Relaxed structures: Cs2PbO3

One point defect at a time was put into Cs2PbO3: O vacancy (3-fold site); Cs interstitial. The perfect cell has 36 atoms. Its lattice was held, and the atoms relaxed.

A neutral O vacancy (3-fold site) in Cs2PbO3 (Cmcm), 36-atom cell, relaxed in PBEsol (Quantum ESPRESSO):
35
Lattice="-5.6226 3.8665 -6.0643 5.6226 3.8665 -6.0643 0 -7.733 -6.0643" pbc="T T T"
Pb 0 0.62 -16.661
O -1.415 -0.143 -15.149
O 1.415 -0.143 -15.149
Pb 0 -0.736 -13.587
O 0 5.014 -13.612
O 0 -2.753 -13.198
O -4.198 -3.865 -12.124
O 4.198 -3.865 -12.124
O -1.422 0.073 -12.124
O 1.422 0.073 -12.124
Cs -1.858 4.959 -10.746
Cs 1.858 4.959 -10.746
Cs -1.865 -2.632 -10.584
Cs 1.865 -2.632 -10.584
Pb 0 0.735 -10.59
Cs -3.811 1.194 -10.57
Cs 3.811 1.194 -10.57
O 0 2.776 -10.454
O -1.425 0.003 -9.115
O 1.425 0.003 -9.115
O 0 -2.79 -7.938
Cs -1.855 2.759 -7.692
Cs 1.855 2.759 -7.692
Cs -3.801 -1.129 -7.638
Cs 3.801 -1.129 -7.638
Pb 0 -0.749 -7.589
Cs -1.861 -5.001 -7.488
Cs 1.861 -5.001 -7.488
O -1.419 -0.123 -6.088
O 1.419 -0.123 -6.088
Pb 0 0.92 -4.601
O 0 -5.064 -4.466
O -1.425 0.017 -3.044
O 1.425 0.017 -3.044
Pb 0 -0.666 -1.566

A neutral Cs interstitial in Cs2PbO3 (Cmcm), 36-atom cell, relaxed in PBEsol (Quantum ESPRESSO):
37
Lattice="-5.6226 3.8665 -6.0643 5.6226 3.8665 -6.0643 0 -7.733 -6.0643" pbc="T T T"
Pb 0.016 0.53 -16.587
O -1.412 -0.264 -15.078
O 1.446 -0.212 -15.113
O 0.114 4.991 -13.659
Pb 0.019 -0.685 -13.51
O 0.261 -2.64 -12.929
O 1.381 0.442 -12.178
O -4.195 -3.856 -12.11
O -1.421 0.168 -12.028
Cs -1.639 4.811 -11.08
Cs 2.4 -1.856 -11.038
Cs 1.93 4.992 -10.894
Cs -1.584 -2.664 -10.592
Pb 0.016 0.872 -10.542
Cs 3.922 1.078 -10.405
Cs -3.629 1.43 -10.208
O -0.045 2.876 -10.19
Cs 1.564 -4.723 -9.908
O -1.365 0.05 -9.057
O 1.484 0.08 -9.123
O 0.323 -2.866 -8.197
Cs -1.759 -5.106 -8.037
Cs -3.778 -1.172 -7.771
Cs 3.776 -1.34 -7.722
Pb 0.087 -0.864 -7.717
Cs 1.768 2.763 -7.659
Cs -1.774 3.043 -7.568
Cs 1.708 -4.868 -6.603
O -1.426 -0.664 -6.159
O 1.384 -0.132 -6.107
O 4.184 3.828 -6.022
O -0.884 2.346 -4.906
Pb -0.241 0.397 -4.7
O -0.082 -5.13 -4.341
O -1.544 -0.199 -3.053
O 1.27 0.252 -3.075
Pb -0.014 -0.672 -1.511
